Relaxed structures: Sr5LaN4

Biaxial strain was applied to Sr5LaN4 in the (100) plane. Positive strain is tensile. Indices refer to the conventional cell of the ordered crystal (C2/m). The atoms and the rest of the lattice relaxed, so that the only stress is the imposed one.

Sr5LaN4 (C2/m), relaxed in PBEsol (VASP):
{"group": "C2/m", "cell": {"a": 16.502, "b": 3.756, "c": 7.688, "beta": 101.17}, "sites": [["La", "2c", 0, 0, 0.5], ["N", "4i", 0.0017, 0.5, 0.2572], ["N", "4i", 0.1625, 0, 0.5828], ["Sr", "2a", 0, 0, 0], ["Sr", "4i", 0.1527, 0.5, 0.792], ["Sr", "4i", 0.1674, 0.5, 0.3624]]}

Sr5LaN4 (C2/m), -0.5% biaxial strain in the (100) plane, relaxed in r2SCAN (VASP):
{"group": "C2/m", "cell": {"a": 16.684, "b": 3.778, "c": 7.727, "beta": 100.69}, "sites": [["La", "2c", 0, 0, 0.5], ["N", "4i", 0.0026, 0.5, 0.2564], ["N", "4i", 0.1625, 0, 0.5827], ["Sr", "2a", 0, 0, 0], ["Sr", "4i", 0.1515, 0.5, 0.7903], ["Sr", "4i", 0.168, 0.5, 0.363]]}

Sr5LaN4 (C2/m), -0.5% biaxial strain in the (100) plane, relaxed in PBEsol (VASP):
{"group": "C2/m", "cell": {"a": 16.546, "b": 3.737, "c": 7.643, "beta": 101.05}, "sites": [["La", "2c", 0, 0, 0.5], ["N", "4i", 0.0018, 0.5, 0.2572], ["N", "4i", 0.1627, 0, 0.5834], ["Sr", "2a", 0, 0, 0], ["Sr", "4i", 0.1526, 0.5, 0.7934], ["Sr", "4i", 0.1675, 0.5, 0.3619]]}

Sr5LaN4 (C2/m), +0.5% biaxial strain in the (100) plane, relaxed in r2SCAN (VASP):
{"group": "C2/m", "cell": {"a": 16.595, "b": 3.816, "c": 7.805, "beta": 100.93}, "sites": [["La", "2c", 0, 0, 0.5], ["N", "4i", 0.0026, 0.5, 0.2561], ["N", "4i", 0.162, 0, 0.5823], ["Sr", "2a", 0, 0, 0], ["Sr", "4i", 0.1517, 0.5, 0.7884], ["Sr", "4i", 0.1676, 0.5, 0.3645]]}

Sr5LaN4 (C2/m), +0.5% biaxial strain in the (100) plane, relaxed in PBEsol (VASP):
{"group": "C2/m", "cell": {"a": 16.462, "b": 3.775, "c": 7.721, "beta": 101.29}, "sites": [["La", "2c", 0, 0, 0.5], ["N", "4i", 0.0017, 0.5, 0.2571], ["N", "4i", 0.1623, 0, 0.583], ["Sr", "2a", 0, 0, 0], ["Sr", "4i", 0.1529, 0.5, 0.7914], ["Sr", "4i", 0.1671, 0.5, 0.3635]]}

Sr5LaN4 (C2/m), +1% biaxial strain in the (100) plane, relaxed in r2SCAN (VASP):
{"group": "C2/m", "cell": {"a": 16.552, "b": 3.835, "c": 7.844, "beta": 101.08}, "sites": [["La", "2c", 0, 0, 0.5], ["N", "4i", 0.0025, 0.5, 0.256], ["N", "4i", 0.1618, 0, 0.5821], ["Sr", "2a", 0, 0, 0], ["Sr", "4i", 0.1519, 0.5, 0.7874], ["Sr", "4i", 0.1673, 0.5, 0.3653]]}

Sr5LaN4 (C2/m), +1% biaxial strain in the (100) plane, relaxed in PBEsol (VASP):
{"group": "C2/m", "cell": {"a": 16.42, "b": 3.793, "c": 7.759, "beta": 101.41}, "sites": [["La", "2c", 0, 0, 0.5], ["N", "4i", 0.0016, 0.5, 0.257], ["N", "4i", 0.1621, 0, 0.5829], ["Sr", "2a", 0, 0, 0], ["Sr", "4i", 0.153, 0.5, 0.7904], ["Sr", "4i", 0.1669, 0.5, 0.3643]]}

Sr5LaN4 (C2/m), +1% biaxial strain in the (100) plane, other dimensions held, relaxed in r2SCAN (VASP):
{"group": "C2/m", "cell": {"a": 16.65, "b": 3.835, "c": 7.844, "beta": 100.94}, "sites": [["La", "2c", 0, 0, 0.5], ["N", "4i", 0.0026, 0.5, 0.2566], ["N", "4i", 0.1615, 0, 0.5815], ["Sr", "2a", 0, 0, 0], ["Sr", "4i", 0.1514, 0.5, 0.7867], ["Sr", "4i", 0.1673, 0.5, 0.3653]]}

Sr5LaN4 (C2/m), +1% biaxial strain in the (100) plane, other dimensions held, relaxed in PBEsol (VASP):
{"group": "C2/m", "cell": {"a": 16.509, "b": 3.793, "c": 7.759, "beta": 101.29}, "sites": [["La", "2c", 0, 0, 0.5], ["N", "4i", 0.0017, 0.5, 0.2575], ["N", "4i", 0.1618, 0, 0.5822], ["Sr", "2a", 0, 0, 0], ["Sr", "4i", 0.1525, 0.5, 0.7896], ["Sr", "4i", 0.1669, 0.5, 0.3642]]}
